Relaxed structures: Au3Ag

Films of Au3Ag with (111) faces were cut to different thicknesses. Each has the bulk's composition, and bare surfaces. The in-plane lattice was held at the bulk's, and all atoms relaxed.

The (111) surface of Au3Ag (Pm-3m), 4.7 Å film, relaxed in r2SCAN (VASP):
8
Lattice="5.8225 0 0 -2.9112 5.0424 0 0 0 15.3498" pbc="T T F"
Au 1.452 0.838 6.449
Au 4.371 0.838 6.449
Au 2.911 3.366 6.449
Ag 0 3.362 6.468
Ag 0 0 8.882
Au -1.452 2.523 8.901
Au 1.452 2.523 8.901
Au 0 5.038 8.901

The (111) surface of Au3Ag (Pm-3m), 4.7 Å film, relaxed in PBEsol (Quantum ESPRESSO):
8
Lattice="5.7541 0 0 -2.8771 4.9832 0 0 0 15.3498" pbc="T T F"
Au 1.434 0.828 6.478
Au 4.32 0.828 6.478
Ag 0 3.322 6.471
Au 2.877 3.327 6.478
Ag 0 0 8.879
Au -1.434 2.494 8.872
Au 1.434 2.494 8.872
Au 0 4.978 8.872

The (111) surface of Au3Ag (Pm-3m), 7.0 Å film, relaxed in r2SCAN (VASP):
12
Lattice="5.8225 0 0 -2.9112 5.0424 0 0 0 17.6996" pbc="T T F"
Ag 0 3.362 6.434
Au 1.448 0.836 6.466
Au 4.375 0.836 6.466
Au 2.911 3.371 6.466
Ag 0 0 8.85
Au 2.911 0 8.85
Au -1.456 2.521 8.85
Au 1.456 2.521 8.85
Au 0 1.672 11.233
Au -1.464 4.207 11.233
Au 1.464 4.207 11.233
Ag 2.911 1.681 11.265

The (111) surface of Au3Ag (Pm-3m), 7.0 Å film, relaxed in PBEsol (Quantum ESPRESSO):
12
Lattice="5.7541 0 0 -2.8771 4.9832 0 0 0 17.6996" pbc="T T F"
Au 1.432 0.827 6.502
Au 4.322 0.827 6.502
Ag 0 3.322 6.464
Au 2.877 3.33 6.502
Ag 0 0 8.85
Au 2.877 0 8.85
Au -1.439 2.492 8.85
Au 1.439 2.492 8.85
Au 0 1.653 11.197
Ag 2.877 1.661 11.236
Au -1.445 4.157 11.197
Au 1.445 4.157 11.197

The (111) surface of Au3Ag (Pm-3m), 9.4 Å film, relaxed in r2SCAN (VASP):
16
Lattice="5.8225 0 0 -2.9112 5.0424 0 0 0 20.0493" pbc="T T F"
Ag 0 3.362 6.421
Au 1.448 0.836 6.475
Au 4.374 0.836 6.475
Au 2.911 3.37 6.475
Ag 0 0 8.847
Au -1.453 2.523 8.85
Au 1.453 2.523 8.85
Au 0 5.039 8.85
Au 0 1.684 11.199
Ag 2.911 1.681 11.202
Au -1.453 4.2 11.199
Au 1.453 4.2 11.199
Au 1.463 0.845 13.574
Au 4.359 0.845 13.574
Ag 0 3.362 13.628
Au 2.911 3.353 13.574

The (111) surface of Au3Ag (Pm-3m), 9.4 Å film, relaxed in PBEsol (Quantum ESPRESSO):
16
Lattice="5.7541 0 0 -2.8771 4.9832 0 0 0 20.0493" pbc="T T F"
Au 1.432 0.827 6.52
Au 4.322 0.827 6.52
Ag 0 3.322 6.467
Au 2.877 3.33 6.52
Ag 0 0 8.864
Au -1.435 2.494 8.861
Au 1.435 2.494 8.861
Au 0 4.979 8.861
Au 0 1.665 11.188
Ag 2.877 1.661 11.186
Au -1.435 4.151 11.188
Au 1.435 4.151 11.188
Au 1.445 0.834 13.529
Au 4.309 0.834 13.529
Au 2.877 3.315 13.529
Ag 0 3.322 13.582
